Relaxed structures: SrZrPI

In SrZrPI, one Sr atom in 7 was replaced by Na or Ca. All runs used one cell of 28 atoms, in which the atoms and the lattice relaxed.

Na substituting for Sr in SrZrPI (R3m), 1 in 7, relaxed in r2SCAN (VASP):
{"group": "R3", "cell": {"a": 10.77, "c": 22.868}, "sites": [["I", "3a", 0, 0, 0.0073], ["I", "9b", 0.0481, 0.8105, 0.6754], ["I", "9b", 0.1451, 0.4313, 0.0095], ["Na", "3a", 0, 0, 0.2247], ["P", "3a", 0, 0, 0.4905], ["P", "9b", 0.0459, 0.8094, 0.1534], ["P", "9b", 0.1412, 0.4283, 0.4879], ["Sr", "9b", 0.0482, 0.8083, 0.8972], ["Sr", "9b", 0.1418, 0.4246, 0.2313], ["Zr", "3a", 0, 0, 0.7735], ["Zr", "9b", 0.0493, 0.8141, 0.4404], ["Zr", "9b", 0.1423, 0.4311, 0.7729]]}

Na substituting for Sr in SrZrPI (R3m), 1 in 7, relaxed in PBEsol (VASP):
{"group": "R3", "cell": {"a": 10.587, "c": 22.575}, "sites": [["I", "3a", 0, 0, 0.009], ["I", "9b", 0.0474, 0.8101, 0.6771], ["I", "9b", 0.1455, 0.4313, 0.0109], ["Na", "3a", 0, 0, 0.2259], ["P", "3a", 0, 0, 0.4917], ["P", "9b", 0.0458, 0.8093, 0.1536], ["P", "9b", 0.1414, 0.4284, 0.4885], ["Sr", "9b", 0.0477, 0.808, 0.8973], ["Sr", "9b", 0.1417, 0.4243, 0.2315], ["Zr", "3a", 0, 0, 0.7712], ["Zr", "9b", 0.0499, 0.8154, 0.438], ["Zr", "9b", 0.1416, 0.4305, 0.7704]]}

Ca substituting for Sr in SrZrPI (R3m), 1 in 7, relaxed in r2SCAN (VASP):
{"group": "R3", "cell": {"a": 10.82, "c": 22.67}, "sites": [["Ca", "3a", 0, 0, 0.7769], ["I", "3a", 0, 0, 0.991], ["I", "9b", 0.0463, 0.2331, 0.659], ["I", "9b", 0.1434, 0.7152, 0.9907], ["P", "3a", 0, 0, 0.5121], ["P", "9b", 0.0488, 0.2387, 0.179], ["P", "9b", 0.1449, 0.7135, 0.5119], ["Sr", "9b", 0.0483, 0.2392, 0.4357], ["Sr", "9b", 0.143, 0.7156, 0.7691], ["Zr", "3a", 0, 0, 0.2262], ["Zr", "9b", 0.0475, 0.2392, 0.8932], ["Zr", "9b", 0.1408, 0.7118, 0.2261]]}

Ca substituting for Sr in SrZrPI (R3m), 1 in 7, relaxed in PBEsol (VASP):
{"group": "R3", "cell": {"a": 10.642, "c": 22.324}, "sites": [["Ca", "3a", 0, 0, 0.7766], ["I", "3a", 0, 0, 0.9896], ["I", "9b", 0.0458, 0.2326, 0.6573], ["I", "9b", 0.1432, 0.715, 0.9893], ["P", "3a", 0, 0, 0.5115], ["P", "9b", 0.0488, 0.2387, 0.1785], ["P", "9b", 0.1448, 0.7133, 0.5113], ["Sr", "9b", 0.0483, 0.2392, 0.4354], ["Sr", "9b", 0.1432, 0.7157, 0.7688], ["Zr", "3a", 0, 0, 0.2286], ["Zr", "9b", 0.0471, 0.239, 0.8956], ["Zr", "9b", 0.1407, 0.7118, 0.2284]]}
